Relaxed structures: MgTe2

In MgTe2, a fraction x of the Mg atoms was replaced by Ca. Every composition used one cell of 12 atoms with 4 of these sites, and the atoms and the lattice relaxed.

CaMg3Te8 (R-3), relaxed in PBEsol (GPAW):
{"group": "R-3", "cell": {"a": 10.025, "c": 12.377}, "sites": [["Ca", "3a", 0, 0, 0], ["Mg", "9e", 0, 0.5, 0], ["Te", "6c", 0, 0, 0.3878], ["Te", "18f", 0.014, 0.2681, 0.8635]]}

CaMgTe4 (P21/c), relaxed in r2SCAN (VASP):
{"group": "P2_1/c", "cell": {"a": 7.352, "b": 7.304, "c": 7.319, "beta": 91.35}, "sites": [["Ca", "2a", 0, 0, 0], ["Mg", "2d", 0.5, 0, 0.5], ["Te", "4e", 0.1283, 0.096, 0.6039], ["Te", "4e", 0.4075, 0.6194, 0.6136]]}

CaMgTe4 (P21/c), relaxed in PBEsol (GPAW):
{"group": "P2_1/c", "cell": {"a": 7.28, "b": 7.182, "c": 7.204, "beta": 92.43}, "sites": [["Ca", "2a", 0, 0, 0], ["Mg", "2d", 0.5, 0, 0.5], ["Te", "4e", 0.1321, 0.0947, 0.6069], ["Te", "4e", 0.4076, 0.6215, 0.6132]]}

Ca3MgTe8 (R-3), relaxed in PBEsol (GPAW):
{"group": "R-3", "cell": {"a": 10.592, "c": 12.176}, "sites": [["Ca", "9d", 0, 0.5, 0.5], ["Mg", "3b", 0, 0, 0.5], ["Te", "6c", 0, 0, 0.1135], ["Te", "18f", 0.0309, 0.7775, 0.383]]}

CaTe2 (Pa-3), relaxed in r2SCAN (VASP):
{"group": "Pa-3", "cell": {"a": 7.582}, "sites": [["Ca", "4a", 0, 0, 0], ["Te", "8c", 0.1057, 0.6057, 0.8943]]}

CaTe2 (Pa-3), relaxed in PBEsol (GPAW):
{"group": "Pa-3", "cell": {"a": 7.464}, "sites": [["Ca", "4a", 0, 0, 0], ["Te", "8c", 0.1069, 0.6069, 0.8931]]}
